Relaxed structures: V8Rh

A uniaxial stress strained V8Rh along [001]. Positive strain is tensile. The atoms and the rest of the lattice relaxed, so that the only stress is the imposed one.

V8Rh (I4/mmm), relaxed in HSEsol:
{"group": "I4/mmm", "cell": {"a": 8.775, "c": 2.957}, "sites": [["Rh", "2a", 0, 0, 0], ["V", "8h", 0.1693, 0.1693, 0.5], ["V", "8i", 0, 0.3336, 0]]}

V8Rh (I4/mmm), -1.2% uniaxial strain along [001], relaxed in r2SCAN:
{"group": "I4/mmm", "cell": {"a": 8.957, "c": 2.952}, "sites": [["Rh", "2a", 0, 0, 0], ["V", "8h", 0.1692, 0.1692, 0.5], ["V", "8i", 0, 0.334, 0]]}

V8Rh (I4/mmm), -1.2% uniaxial strain along [001], relaxed in PBEsol:
{"group": "I4/mmm", "cell": {"a": 8.891, "c": 2.931}, "sites": [["Rh", "2a", 0, 0, 0], ["V", "8h", 0.1692, 0.1692, 0.5], ["V", "8i", 0, 0.3333, 0]]}

V8Rh (I4/mmm), -1.2% uniaxial strain along [001], relaxed in HSE06:
{"group": "I4/mmm", "cell": {"a": 8.887, "c": 2.944}, "sites": [["Rh", "2a", 0, 0, 0], ["V", "8h", 0.1693, 0.1693, 0.5], ["V", "8i", 0, 0.334, 0]]}

V8Rh (I4/mmm), -1.2% uniaxial strain along [001], relaxed in HSEsol:
{"group": "I4/mmm", "cell": {"a": 8.811, "c": 2.921}, "sites": [["Rh", "2a", 0, 0, 0], ["V", "8h", 0.1693, 0.1693, 0.5], ["V", "8i", 0, 0.3338, 0]]}

V8Rh (I4/mmm), +1.2% uniaxial strain along [001], relaxed in r2SCAN:
{"group": "I4/mmm", "cell": {"a": 8.882, "c": 3.024}, "sites": [["Rh", "2a", 0, 0, 0], ["V", "8h", 0.1691, 0.1691, 0.5], ["V", "8i", 0, 0.3338, 0]]}

V8Rh (I4/mmm), +1.2% uniaxial strain along [001], relaxed in PBEsol:
{"group": "I4/mmm", "cell": {"a": 8.82, "c": 3.002}, "sites": [["Rh", "2a", 0, 0, 0], ["V", "8h", 0.1693, 0.1693, 0.5], ["V", "8i", 0, 0.3333, 0]]}

V8Rh (I4/mmm), +1.2% uniaxial strain along [001], relaxed in HSE06:
{"group": "I4/mmm", "cell": {"a": 8.817, "c": 3.016}, "sites": [["Rh", "2a", 0, 0, 0], ["V", "8h", 0.1692, 0.1692, 0.5], ["V", "8i", 0, 0.3337, 0]]}

V8Rh (I4/mmm), +1.2% uniaxial strain along [001], relaxed in HSEsol:
{"group": "I4/mmm", "cell": {"a": 8.745, "c": 2.992}, "sites": [["Rh", "2a", 0, 0, 0], ["V", "8h", 0.1692, 0.1692, 0.5], ["V", "8i", 0, 0.3336, 0]]}

V8Rh (I4/mmm), +2.4% uniaxial strain along [001], relaxed in r2SCAN:
{"group": "I4/mmm", "cell": {"a": 8.85, "c": 3.06}, "sites": [["Rh", "2a", 0, 0, 0], ["V", "8h", 0.169, 0.169, 0.5], ["V", "8i", 0, 0.3337, 0]]}

V8Rh (I4/mmm), +2.4% uniaxial strain along [001], relaxed in PBEsol:
{"group": "I4/mmm", "cell": {"a": 8.789, "c": 3.038}, "sites": [["Rh", "2a", 0, 0, 0], ["V", "8h", 0.1692, 0.1692, 0.5], ["V", "8i", 0, 0.3334, 0]]}

V8Rh (I4/mmm), +2.4% uniaxial strain along [001], relaxed in HSE06:
{"group": "I4/mmm", "cell": {"a": 8.789, "c": 3.052}, "sites": [["Rh", "2a", 0, 0, 0], ["V", "8h", 0.1691, 0.1691, 0.5], ["V", "8i", 0, 0.3338, 0]]}

V8Rh (I4/mmm), +2.4% uniaxial strain along [001], relaxed in HSEsol:
{"group": "I4/mmm", "cell": {"a": 8.717, "c": 3.028}, "sites": [["Rh", "2a", 0, 0, 0], ["V", "8h", 0.1691, 0.1691, 0.5], ["V", "8i", 0, 0.3337, 0]]}

V8Rh (I4/mmm), +2.4% uniaxial strain along [001], other dimensions held, relaxed in r2SCAN:
{"group": "I4/mmm", "cell": {"a": 8.918, "c": 3.06}, "sites": [["Rh", "2a", 0, 0, 0], ["V", "8h", 0.1691, 0.1691, 0.5], ["V", "8i", 0, 0.3338, 0]]}

V8Rh (I4/mmm), +2.4% uniaxial strain along [001], other dimensions held, relaxed in PBEsol:
{"group": "I4/mmm", "cell": {"a": 8.854, "c": 3.038}, "sites": [["Rh", "2a", 0, 0, 0], ["V", "8h", 0.1692, 0.1692, 0.5], ["V", "8i", 0, 0.3334, 0]]}

V8Rh (I4/mmm), +2.4% uniaxial strain along [001], other dimensions held, relaxed in HSE06:
{"group": "I4/mmm", "cell": {"a": 8.849, "c": 3.052}, "sites": [["Rh", "2a", 0, 0, 0], ["V", "8h", 0.1692, 0.1692, 0.5], ["V", "8i", 0, 0.3339, 0]]}

V8Rh (I4/mmm), +2.4% uniaxial strain along [001], other dimensions held, relaxed in HSEsol:
{"group": "I4/mmm", "cell": {"a": 8.776, "c": 3.028}, "sites": [["Rh", "2a", 0, 0, 0], ["V", "8h", 0.1692, 0.1692, 0.5], ["V", "8i", 0, 0.3337, 0]]}
